Relaxed structures: MgCdHgS3

In MgCdHgS3, one Hg atom in 4 (site 2 of 2) was replaced by Al, Zn or In. All runs used one cell of 24 atoms, in which the atoms and the lattice relaxed.

MgCdHgS3 (Cm), relaxed in HSE06:
{"group": "Cm", "cell": {"a": 21.389, "b": 4.133, "c": 6.704, "beta": 90.05}, "sites": [["Cd", "2a", 0.1106, 0, 0.9967], ["Cd", "2a", 0.4456, 0, 0.0002], ["Hg", "2a", 0.276, 0.5, 0.9965], ["Hg", "2a", 0.3886, 0.5, 0.5018], ["Mg", "2a", 0.0579, 0.5, 0.5011], ["Mg", "2a", 0.2212, 0, 0.5024], ["S", "2a", 0.0565, 0.5, 0.1341], ["S", "2a", 0.1112, 0, 0.6153], ["S", "2a", 0.2211, 0, 0.1352], ["S", "2a", 0.2738, 0.5, 0.6145], ["S", "2a", 0.3887, 0.5, 0.1194], ["S", "2a", 0.4489, 0, 0.6206]]}

Al substituting for Hg (site 2 of 2) in MgCdHgS3 (Cm), 1 in 4, relaxed in r2SCAN:
24
Lattice="0.016 4.1915 6.6179 -0.013 4.1896 -6.6169 -10.5476 -2.0992 -0.0232" pbc="T T T"
S -8.227 2.084 -5.666
Al -8.235 2.084 -3.375
Mg -1.185 2.143 -3.351
Mg -4.759 4.212 -3.344
S -6.022 2.099 -2.709
S -9.391 0.325 -2.554
S -9.418 3.835 -2.563
S -2.416 4.144 -2.599
Cd -2.301 0.012 -0.073
Cd -2.288 4.172 -0.05
Cd -9.313 0.053 0.025
Hg -5.917 2.121 -0.05
Cd -9.321 4.126 0.011
Hg -5.696 6.281 -0.031
S -4.668 0.055 0.826
S -1.165 2.081 0.849
S -1.181 6.293 0.815
S -8.212 2.094 0.935
S -4.652 4.155 0.863
Mg -1.228 2.023 3.299
Mg -4.656 4.196 3.309
Hg -8.352 2.079 3.644
S -2.252 4.212 3.994
S -5.691 2.123 4.058

Al substituting for Hg (site 2 of 2) in MgCdHgS3 (Cm), 1 in 4, relaxed in PBEsol (doubtful: it relaxed to a cell whose proportions differ from the given one's by over 8%):
24
Lattice="0.01 4.1568 6.5755 -0.0085 4.1534 -6.5735 -10.5078 -2.0795 -0.015" pbc="T T T"
S -8.203 2.067 -5.638
Al -8.208 2.069 -3.34
Mg -1.171 2.121 -3.317
Mg -4.737 4.184 -3.312
S -5.993 2.079 -2.689
S -2.399 4.113 -2.564
S -9.332 0.277 -2.524
S -9.353 3.858 -2.535
Cd -2.296 0.009 -0.064
Hg -5.882 2.1 -0.076
Cd -9.294 0.056 0.036
Cd -9.3 4.09 0.021
Cd -2.291 4.14 -0.038
Hg -5.709 6.231 0.02
S -4.647 0.058 0.816
S -1.164 2.065 0.838
S -1.178 6.238 0.808
S -8.169 2.078 0.914
S -4.64 4.115 0.853
Mg -1.215 2.014 3.288
Mg -4.649 4.15 3.298
Hg -8.284 2.068 3.552
S -2.256 4.174 3.984
S -5.712 2.102 4.069

Al substituting for Hg (site 2 of 2) in MgCdHgS3 (Cm), 1 in 4, relaxed in r2SCAN+D4:
24
Lattice="0.0183 4.1803 6.589 -0.0142 4.1773 -6.5873 -10.4988 -2.0946 -0.0262" pbc="T T T"
S -8.186 2.075 -5.649
Al -8.191 2.076 -3.366
Mg -1.179 2.137 -3.339
Mg -4.74 4.199 -3.333
S -5.988 2.092 -2.696
S -9.376 3.819 -2.555
S -2.405 4.13 -2.592
S -9.348 0.324 -2.547
Cd -2.289 0.013 -0.075
Cd -2.273 4.159 -0.053
Cd -9.263 0.051 0.021
Hg -5.899 2.119 -0.048
Cd -9.273 4.115 0.008
Hg -5.662 6.261 -0.035
S -4.651 0.057 0.817
S -1.157 2.074 0.844
S -1.177 6.275 0.808
S -8.182 2.088 0.947
S -4.63 4.141 0.859
Mg -1.225 2.018 3.284
Mg -4.631 4.187 3.296
Hg -8.323 2.07 3.654
S -5.664 2.118 4.031
S -2.236 4.201 3.971

Al substituting for Hg (site 2 of 2) in MgCdHgS3 (Cm), 1 in 4, relaxed in HSE06:
24
Lattice="0.0148 4.176 6.6496 -0.0127 4.1737 -6.6484 -10.5796 -2.0901 -0.0221" pbc="T T T"
S -8.26 2.079 -5.664
Al -8.282 2.08 -3.363
Mg -1.184 2.135 -3.362
Mg -4.761 4.196 -3.352
S -6.052 2.088 -2.718
S -9.411 0.28 -2.568
S -9.434 3.876 -2.58
S -2.417 4.129 -2.595
Cd -2.321 0.009 -0.068
Hg -5.917 2.105 -0.07
Cd -9.368 0.043 0.017
Cd -9.373 4.128 -0.002
Cd -2.311 4.16 -0.042
Hg -5.758 6.259 0.017
S -4.686 0.053 0.845
S -1.189 6.27 0.832
S -8.229 2.09 0.878
S -1.177 2.073 0.862
S -4.675 4.135 0.875
Mg -1.226 2.019 3.316
Mg -4.669 4.171 3.324
Hg -8.276 2.079 3.525
S -2.269 4.198 4.028
S -5.696 2.109 4.13

Zn substituting for Hg (site 2 of 2) in MgCdHgS3 (Cm), 1 in 4, relaxed in r2SCAN:
24
Lattice="0.0047 4.0955 6.6648 -0.005 4.0954 -6.6648 -10.5989 -2.0473 -0.0078" pbc="T T T"
S -8.283 2.046 -5.705
Zn -8.266 2.047 -3.342
Mg -1.174 2.067 -3.33
Mg -4.738 4.096 -3.321
S -5.981 2.045 -2.682
S -9.423 0.128 -2.568
S -9.429 3.967 -2.573
S -2.382 4.083 -2.578
Hg -5.887 2.055 -0.143
Cd -9.413 -0.006 -0.021
Cd -2.345 0.002 -0.035
Cd -9.416 4.102 -0.027
Cd -2.341 4.092 -0.033
Hg -5.888 6.139 0.069
S -8.24 2.05 0.816
S -4.694 0.039 0.894
S -1.175 2.045 0.89
S -4.688 4.058 0.906
S -1.181 6.145 0.882
Mg -1.188 2.027 3.342
Hg -8.231 2.048 3.371
Mg -4.704 4.098 3.356
S -2.328 4.105 4.081
S -5.796 2.053 4.163

Zn substituting for Hg (site 2 of 2) in MgCdHgS3 (Cm), 1 in 4, relaxed in PBEsol (doubtful: it relaxed to a cell whose proportions differ from the given one's by over 8%):
24
Lattice="0.0045 4.0713 6.6095 -0.0044 4.0711 -6.6093 -10.5424 -2.0357 -0.0071" pbc="T T T"
S -8.239 2.033 -5.662
Zn -8.225 2.035 -3.314
Mg -1.161 2.054 -3.298
Mg -4.721 4.073 -3.288
S -5.963 2.033 -2.653
S -2.37 4.06 -2.552
S -9.358 0.123 -2.543
S -9.364 3.948 -2.548
Hg -5.858 2.041 -0.136
Cd -9.36 -0.006 -0.02
Cd -2.329 0.002 -0.035
Cd -9.362 4.077 -0.026
Cd -2.326 4.068 -0.032
Hg -5.855 6.103 0.083
S -8.196 2.037 0.808
S -4.665 0.04 0.872
S -1.165 2.033 0.868
S -4.66 4.032 0.884
S -1.171 6.108 0.86
Hg -8.191 2.036 3.339
Mg -1.175 2.016 3.319
Mg -4.688 4.072 3.333
S -5.787 2.04 4.143
S -2.319 4.081 4.052

Zn substituting for Hg (site 2 of 2) in MgCdHgS3 (Cm), 1 in 4, relaxed in r2SCAN+D4:
24
Lattice="0.0049 4.0799 6.6422 -0.0052 4.0798 -6.6421 -10.5566 -2.0395 -0.0082" pbc="T T T"
S -8.251 2.038 -5.685
Zn -8.235 2.039 -3.332
Mg -1.17 2.058 -3.318
Mg -4.72 4.081 -3.309
S -5.957 2.037 -2.678
S -9.386 0.129 -2.56
S -9.393 3.951 -2.565
S -2.373 4.067 -2.571
Hg -5.863 2.048 -0.15
Cd -9.374 -0.006 -0.023
Cd -2.336 0.002 -0.036
Cd -9.378 4.086 -0.029
Cd -2.331 4.077 -0.035
Hg -5.863 6.115 0.07
S -8.206 2.042 0.815
S -4.676 0.041 0.893
S -1.17 2.038 0.89
S -4.669 4.041 0.906
S -1.177 6.121 0.881
Mg -1.184 2.019 3.332
Mg -4.685 4.082 3.346
Hg -8.199 2.04 3.361
S -2.318 4.09 4.067
S -5.772 2.045 4.151

Zn substituting for Hg (site 2 of 2) in MgCdHgS3 (Cm), 1 in 4, relaxed in HSE06:
24
Lattice="0.0035 4.1003 6.6616 -0.0038 4.1002 -6.6615 -10.6202 -2.0498 -0.0058" pbc="T T T"
S -8.29 2.049 -5.716
Zn -8.277 2.05 -3.337
Mg -1.178 2.068 -3.327
Mg -4.743 4.099 -3.318
S -5.978 2.048 -2.657
S -9.443 0.114 -2.565
S -9.449 3.987 -2.57
S -2.383 4.09 -2.575
Hg -5.896 2.055 -0.115
Cd -9.436 -0.005 -0.015
Cd -2.352 0.002 -0.031
Cd -9.437 4.106 -0.021
Cd -2.349 4.098 -0.027
Hg -5.899 6.147 0.057
S -8.256 2.052 0.814
S -4.707 0.031 0.889
S -1.18 2.048 0.886
S -4.703 4.071 0.898
S -1.184 6.152 0.88
Mg -1.19 2.031 3.341
Hg -8.249 2.051 3.363
Mg -4.715 4.104 3.352
S -2.337 4.109 4.08
S -5.816 2.054 4.154

In substituting for Hg (site 2 of 2) in MgCdHgS3 (Cm), 1 in 4, relaxed in r2SCAN:
24
Lattice="0.0002 4.1715 6.7221 -0.0013 4.1692 -6.7207 -10.7121 -2.0837 -0.0016" pbc="T T T"
S -8.344 2.081 -5.884
Mg -1.255 2.09 -3.357
Mg -4.729 4.178 -3.354
In -8.369 2.082 -3.345
S -9.608 0.025 -2.556
S -5.914 2.087 -2.642
S -9.621 4.135 -2.557
S -2.382 4.156 -2.577
Cd -9.568 0.004 0.019
Cd -2.372 0.006 -0.017
Hg -5.916 2.099 0.006
Cd -9.572 4.165 0.017
Cd -2.361 4.165 -0.014
Hg -5.855 6.262 -0.031
S -8.355 2.086 0.757
S -4.732 0.018 0.912
S -1.225 2.081 0.917
S -4.723 4.169 0.916
S -1.232 6.26 0.906
Hg -8.273 2.077 3.348
Mg -1.275 2.076 3.376
Mg -4.715 4.171 3.37
S -5.803 2.092 4.121
S -2.36 4.18 4.143

In substituting for Hg (site 2 of 2) in MgCdHgS3 (Cm), 1 in 4, relaxed in PBEsol (doubtful: it relaxed to a cell whose proportions differ from the given one's by over 8%):
24
Lattice="-0.0055 4.1476 6.6659 0.0026 4.1453 -6.6645 -10.6446 -2.0695 0.0061" pbc="T T T"
S -8.288 2.072 -5.847
In -8.314 2.071 -3.309
Mg -1.24 2.073 -3.323
Mg -4.698 4.159 -3.321
S -5.866 2.076 -2.6
S -9.528 -0.002 -2.523
S -9.538 4.14 -2.523
S -2.357 4.136 -2.547
Cd -9.507 0.007 0.027
Cd -2.355 0.006 -0.011
Hg -5.885 2.086 0.003
Cd -9.513 4.142 0.027
Cd -2.35 4.143 -0.01
Hg -5.839 6.228 -0.011
S -8.302 2.076 0.767
S -4.707 0.019 0.888
S -1.217 2.072 0.893
S -4.703 4.146 0.889
S -1.226 6.224 0.885
Hg -8.225 2.066 3.324
Mg -4.697 4.143 3.344
Mg -1.258 2.071 3.351
S -5.798 2.079 4.102
S -2.353 4.154 4.118

In substituting for Hg (site 2 of 2) in MgCdHgS3 (Cm), 1 in 4, relaxed in r2SCAN+D4:
24
Lattice="0.0006 4.1582 6.6956 -0.0018 4.1559 -6.6942 -10.6671 -2.0769 -0.0023" pbc="T T T"
S -8.309 2.075 -5.861
In -8.335 2.075 -3.329
Mg -1.25 2.082 -3.342
Mg -4.708 4.165 -3.341
S -5.885 2.08 -2.634
S -2.371 4.142 -2.567
S -9.569 0.02 -2.548
S -9.582 4.124 -2.548
Cd -9.528 0.002 0.017
Cd -2.362 0.006 -0.017
Hg -5.89 2.094 0
Cd -9.533 4.153 0.016
Cd -2.351 4.152 -0.014
Hg -5.834 6.243 -0.032
S -8.32 2.079 0.751
S -4.715 0.019 0.909
S -1.221 2.074 0.915
S -4.705 4.157 0.913
S -1.229 6.241 0.904
Hg -8.237 2.068 3.335
Mg -1.271 2.07 3.364
Mg -4.694 4.158 3.358
S -5.774 2.086 4.103
S -2.349 4.167 4.126

In substituting for Hg (site 2 of 2) in MgCdHgS3 (Cm), 1 in 4, relaxed in HSE06:
24
Lattice="-0.0022 4.1749 6.7186 0.0022 4.1746 -6.7185 -10.7146 -2.0875 0.0034" pbc="T T T"
S -8.334 2.086 -5.874
Mg -1.253 2.091 -3.353
Mg -4.729 4.184 -3.353
In -8.374 2.089 -3.335
S -9.6 0.017 -2.553
S -5.915 2.087 -2.63
S -9.608 4.157 -2.554
S -2.38 4.165 -2.576
Cd -9.563 0.005 0.024
Cd -2.369 0.005 -0.011
Hg -5.912 2.089 0.002
Cd -9.566 4.17 0.022
Cd -2.364 4.17 -0.009
Hg -5.861 6.261 -0.025
S -8.344 2.089 0.764
S -4.738 0.009 0.905
S -1.221 2.084 0.912
S -4.734 4.166 0.907
S -1.226 6.265 0.903
Hg -8.289 2.085 3.344
Mg -1.27 2.083 3.375
Mg -4.725 4.166 3.367
S -5.826 2.088 4.129
S -2.371 4.184 4.141
